Relaxed structures: MnFePd3Ni3

In MnFePd3Ni3, every Pd atom was replaced by Co or Pt. Each began in the structure of MnFePd3Ni3, and the atoms and the lattice relaxed within its symmetry.

MnFePd3Ni3 (C2/m), spin-polarized, relaxed in r2SCAN:
{"group": "C2/m", "cell": {"a": 7.341, "b": 7.515, "c": 5.24, "beta": 134.4}, "sites": [["Fe", "2a", 0, 0, 0], ["Mn", "2b", 0, 0.5, 0], ["Ni", "2c", 0, 0, 0.5], ["Ni", "4f", 0.25, 0.25, 0.5], ["Pd", "2d", 0, 0.5, 0.5], ["Pd", "4e", 0.25, 0.25, 0]]}

MnFeCo3Ni3 (C2/m), spin-polarized, relaxed in r2SCAN (doubtful):
{"group": "C2/m", "cell": {"a": 6.879, "b": 7.19, "c": 4.984, "beta": 133.51}, "sites": [["Co", "2c", 0, 0, 0.5], ["Co", "4f", 0.25, 0.25, 0.5], ["Fe", "2a", 0, 0, 0], ["Mn", "2b", 0, 0.5, 0], ["Ni", "2d", 0, 0.5, 0.5], ["Ni", "4e", 0.25, 0.25, 0]]}

MnFePt3Ni3 (C2/m), spin-polarized, relaxed in r2SCAN:
{"group": "C2/m", "cell": {"a": 7.309, "b": 7.576, "c": 5.262, "beta": 133.96}, "sites": [["Fe", "2a", 0, 0, 0], ["Mn", "2b", 0, 0.5, 0], ["Ni", "2d", 0, 0.5, 0.5], ["Ni", "4f", 0.25, 0.25, 0.5], ["Pt", "2c", 0, 0, 0.5], ["Pt", "4e", 0.25, 0.25, 0]]}

MnFePt3Ni3 (C2/m), spin-polarized, relaxed in HSE06:
{"group": "C2/m", "cell": {"a": 7.209, "b": 7.822, "c": 5.26, "beta": 132.78}, "sites": [["Fe", "2a", 0, 0, 0], ["Mn", "2b", 0, 0.5, 0], ["Ni", "2d", 0, 0.5, 0.5], ["Ni", "4f", 0.25, 0.25, 0.5], ["Pt", "2c", 0, 0, 0.5], ["Pt", "4e", 0.25, 0.25, 0]]}

MnFeCo3Ni3 (C2/m), held on the lattice of MnFePd3Ni3, spin-polarized, relaxed in PBEsol:
{"group": "C2/m", "cell": {"a": 7.289, "b": 7.44, "c": 5.194, "beta": 134.56}, "sites": [["Co", "2c", 0, 0, 0.5], ["Co", "4e", 0.25, 0.25, 0], ["Fe", "2a", 0, 0, 0], ["Mn", "2b", 0, 0.5, 0], ["Ni", "2d", 0, 0.5, 0.5], ["Ni", "4f", 0.25, 0.25, 0.5]]}

MnFeCo3Ni3 (C2/m), held on the lattice of MnFePd3Ni3, spin-polarized, relaxed in r2SCAN:
{"group": "C2/m", "cell": {"a": 7.341, "b": 7.515, "c": 5.24, "beta": 134.4}, "sites": [["Co", "2d", 0, 0.5, 0.5], ["Co", "4e", 0.25, 0.25, 0], ["Fe", "2a", 0, 0, 0], ["Mn", "2b", 0, 0.5, 0], ["Ni", "2c", 0, 0, 0.5], ["Ni", "4f", 0.25, 0.25, 0.5]]}
